Trigonal InGa3Tl4Se8 from first principles

This crystal was derived from InGa3Al4Se8 (P3m1; itself made from GaSe by substitution) by replacing Al by Tl.

How was it computed?
VASP relaxed the cell in HSE06+D3, with PBE PAW potentials (Ga_d, Se, In_d, Tl_d), a 520 eV cutoff, Gaussian smearing of 0.02 eV, 25% exact exchange screened at 0.2 1/Å, and energies, forces and stresses corrected to twice the k-points along each axis by r2SCAN's change. A copy was also relaxed with r2SCAN+D3(BJ) (VASP) and the machine-learned potential MACE-MPA-0+D3(BJ).

Computing times, on virtual CPUs of a shared Intel Xeon server
Method | k-points | One run
HSE06+D3 (VASP) | 4×4×1 | 12 min on 16 CPUs
r2SCAN+D3(BJ) (VASP) | 8×8×1 | 4.7 min on 6 CPUs
r2SCAN+D4 (VASP) | 8×8×1 | 37 min on 2 CPUs
MACE-MPA-0+D3(BJ) | n/a | under 1 s on 1 CPU
One run is the wall time to compute the 16-atom cell from scratch, at fixed geometry with those k-points, plus any analysis of its bands, orbitals and charges, which differs between methods. Semilocal runs correct the energies, forces and stresses of HSE06+D3 (VASP) for a coarse k-mesh, and a single run's time leaves them out.

Spin-orbit coupling is left out of the properties listed below, though the crystal holds Tl. HSE06+D3 (VASP): In tests on layered crystals, this functional mostly had a layer's own lattice within 1%, but put the layers 2 to 3% too far apart. The HSE06+D3 k-mesh is coarse, which can put its gap about 0.05 eV off.

Where are the atoms?
The crystal is trigonal (P3m1). Its primitive cell in extended XYZ format, in Å:
16
Lattice="3.9627 0 0 -1.9814 3.4318 0 0 0 33.6303" pbc="T T T"
Tl 0 0 18.236
Tl 1.981 1.144 24.14
Tl 0 0 1.256
Tl 0 2.288 9.528
Ga 0 2.288 6.904
Ga 1.981 1.144 26.764
Ga 0 0 32.262
Se 0 0 22.772
Se 1.981 1.144 31.206
Se 1.981 1.144 2.637
Se 0 0 10.91
Se 0 0 5.848
Se 0 2.288 19.623
Se 0 0 27.834
Se 0 2.288 14.176
In 0 0 15.451

What does the calculation predict?
Method | Band gap (eV) | Formation energy (eV/atom) | Volume per atom (Å³)
HSE06+D3 | 0.53 | n/a | 28.58
r2SCAN+D3(BJ) | 0.14 | −0.421 | 28.14
MACE-MPA-0+D3(BJ) | n/a | −0.328 | 28.16

In HSE06+D3 the valence edge is mainly Se p; the conduction edge is mainly Ga s, Se p and Se s.

What is known of its stability?
At 0 K, MACE-MPA-0+D3(BJ) finds a vibration that is very soft or unstable.